Relaxed structures: AgTaO3

Films of AgTaO3 with (11-20) faces were cut to different thicknesses. Each has the bulk's composition, and bare surfaces. Indices refer to the conventional cell of the ordered crystal (R-3c). The in-plane lattice was held at the bulk's, and all atoms relaxed.

The (11-20) surface of AgTaO3 (R-3c), 11.0 Å film, relaxed in PBEsol (GPAW):
40
Lattice="7.8308 -0.0004 0 -0.1552 5.5898 0 0 0 23.5786" pbc="T T F"
O 7.765 1.021 6.619
O 3.826 4.568 6.619
Ag 5.873 0 6.731
Ag 1.958 0 6.899
O 1.88 2.795 7.41
O 5.795 2.795 7.594
Ta -0.054 2.472 7.81
Ta 3.814 3.117 7.81
O 3.778 1.233 8.696
O -0.018 4.356 8.696
O 0.065 1.577 9.408
O 3.695 4.013 9.408
O 5.873 0 10.267
Ta 3.92 0.299 10.345
Ta 7.671 5.29 10.345
Ag 5.795 2.795 10.414
O 1.958 0 10.543
Ag 1.88 2.795 10.53
O 3.967 1.828 11.492
O 7.624 3.761 11.492
O 7.702 0.966 12.087
O 3.889 4.623 12.087
Ag 1.958 0 13.049
O 1.88 2.795 13.036
Ag 5.873 0 13.165
Ta 7.749 2.495 13.234
Ta 3.842 3.094 13.234
O 5.795 2.795 13.311
O 3.772 1.218 14.171
O -0.012 4.371 14.171
O 0.059 1.561 14.883
O 3.701 4.028 14.883
Ta 3.892 0.323 15.768
Ta -0.132 5.267 15.768
O 5.873 0 15.985
O 1.958 0 16.168
Ag 1.88 2.795 16.68
Ag 5.795 2.795 16.847
O 3.903 1.774 16.96
O 7.688 3.816 16.96
